Relaxed structures: Y2GeSnO7

Biaxial strain was applied to Y2GeSnO7 in the (010) plane. Positive strain is tensile. The atoms and the rest of the lattice relaxed, so that the only stress is the imposed one.

Y2GeSnO7 (Cm), -0.75% biaxial strain in the (010) plane, relaxed in PBE:
{"group": "Cm", "cell": {"a": 6.864, "b": 9.518, "c": 5.238, "beta": 101.45}, "sites": [["Ge", "2a", 0.2741, 0.5, 0.5926], ["O", "2a", 0.0675, 0.5, 0.3145], ["O", "2a", 0.3924, 0, 0.7735], ["O", "2a", 0.4716, 0.5, 0.427], ["O", "4b", 0.2456, 0.1778, 0.2069], ["O", "4b", 0.2714, 0.3464, 0.7872], ["Sn", "2a", 0.2583, 0, 0.4046], ["Y", "4b", 0.001, 0.3057, 0.9999]]}

Y2GeSnO7 (Cm), -1.5% biaxial strain in the (010) plane, relaxed in PBE:
{"group": "Cm", "cell": {"a": 6.812, "b": 9.601, "c": 5.198, "beta": 101.45}, "sites": [["Ge", "2a", 0.2746, 0.5, 0.5938], ["O", "2a", 0.0665, 0.5, 0.3142], ["O", "2a", 0.3911, 0, 0.7751], ["O", "2a", 0.4693, 0.5, 0.4206], ["O", "4b", 0.2456, 0.1783, 0.209], ["O", "4b", 0.273, 0.3471, 0.7881], ["Sn", "2a", 0.258, 0, 0.4025], ["Y", "4b", 0.0016, 0.3063, 0.9999]]}

Y2GeSnO7 (Cm), -2.25% biaxial strain in the (010) plane, relaxed in PBE:
{"group": "Cm", "cell": {"a": 6.76, "b": 9.683, "c": 5.159, "beta": 101.45}, "sites": [["Ge", "2a", 0.2752, 0.5, 0.5951], ["O", "2a", 0.0655, 0.5, 0.3137], ["O", "2a", 0.3896, 0, 0.7766], ["O", "2a", 0.4667, 0.5, 0.4138], ["O", "4b", 0.2457, 0.1787, 0.2114], ["O", "4b", 0.2748, 0.3479, 0.7889], ["Sn", "2a", 0.2576, 0, 0.4003], ["Y", "4b", 0.0022, 0.3069, 0.9999]]}

Y2GeSnO7 (Cm), -2.25% biaxial strain in the (010) plane, other dimensions held, relaxed in PBE:
{"group": "Cm", "cell": {"a": 6.76, "b": 9.435, "c": 5.159, "beta": 101.45}, "sites": [["Ge", "2a", 0.2755, 0.5, 0.5876], ["O", "2a", 0.0644, 0.5, 0.312], ["O", "2a", 0.3839, 0, 0.7808], ["O", "2a", 0.4654, 0.5, 0.4038], ["O", "4b", 0.2509, 0.1834, 0.2201], ["O", "4b", 0.2725, 0.3463, 0.7845], ["Sn", "2a", 0.2589, 0, 0.4045], ["Y", "4b", 0.0026, 0.3048, 0.0011]]}
